Relaxed structures: HfZrGe2O8

In HfZrGe2O8, a fraction x of the Ge atoms was replaced by Si. Every composition used one cell of 12 atoms with 2 of these sites, and the atoms and the lattice relaxed.

HfZrGe2O8 (I-4m2), relaxed in vdW-DF3-opt2 (Quantum ESPRESSO):
{"group": "I-4m2", "cell": {"a": 6.706, "c": 6.298}, "sites": [["Ge", "2b", 0, 0, 0.5], ["Ge", "2d", 0, 0.5, 0.75], ["Hf", "2c", 0, 0.5, 0.25], ["O", "8i", 0, 0.1883, 0.3055], ["O", "8i", 0, 0.3134, 0.9462], ["Zr", "2a", 0, 0, 0]]}

HfZrGe2O8 (I-4m2), relaxed in r2SCAN+D3(BJ)-ATM (our DFT code):
{"group": "I-4m2", "cell": {"a": 6.68, "c": 6.26}, "sites": [["Ge", "2b", 0, 0, 0.5], ["Ge", "2d", 0, 0.5, 0.75], ["Hf", "2c", 0, 0.5, 0.25], ["O", "8i", 0, 0.1885, 0.3079], ["O", "8i", 0, 0.3132, 0.9437], ["Zr", "2a", 0, 0, 0]]}

HfZrSiGeO8 (I-4m2), relaxed in r2SCAN (our DFT code):
{"group": "I-4m2", "cell": {"a": 6.652, "c": 6.12}, "sites": [["Ge", "2d", 0, 0.5, 0.75], ["Hf", "2c", 0, 0.5, 0.25], ["O", "8i", 0, 0.1837, 0.3233], ["O", "8i", 0, 0.3119, 0.9459], ["Si", "2b", 0, 0, 0.5], ["Zr", "2a", 0, 0, 0]]}

HfZrSiGeO8 (I-4m2), relaxed in vdW-DF3-opt2 (Quantum ESPRESSO):
{"group": "I-4m2", "cell": {"a": 6.665, "c": 6.15}, "sites": [["Ge", "2d", 0, 0.5, 0.75], ["Hf", "2c", 0, 0.5, 0.25], ["O", "8i", 0, 0.1841, 0.3216], ["O", "8i", 0, 0.3118, 0.9479], ["Si", "2b", 0, 0, 0.5], ["Zr", "2a", 0, 0, 0]]}

HfZrSiGeO8 (I-4m2), relaxed in r2SCAN+D3(BJ)-ATM (our DFT code):
{"group": "I-4m2", "cell": {"a": 6.641, "c": 6.113}, "sites": [["Ge", "2d", 0, 0.5, 0.75], ["Hf", "2c", 0, 0.5, 0.25], ["O", "8i", 0, 0.1839, 0.3233], ["O", "8i", 0, 0.3118, 0.9458], ["Si", "2b", 0, 0, 0.5], ["Zr", "2a", 0, 0, 0]]}

HfZrSi2O8 (I-4m2), relaxed in r2SCAN+D3(BJ)-ATM (our DFT code):
{"group": "I-4m2", "cell": {"a": 6.591, "c": 5.973}, "sites": [["Hf", "2c", 0, 0.5, 0.25], ["O", "8i", 0, 0.1852, 0.3212], ["O", "8i", 0, 0.3162, 0.9303], ["Si", "2b", 0, 0, 0.5], ["Si", "2d", 0, 0.5, 0.75], ["Zr", "2a", 0, 0, 0]]}
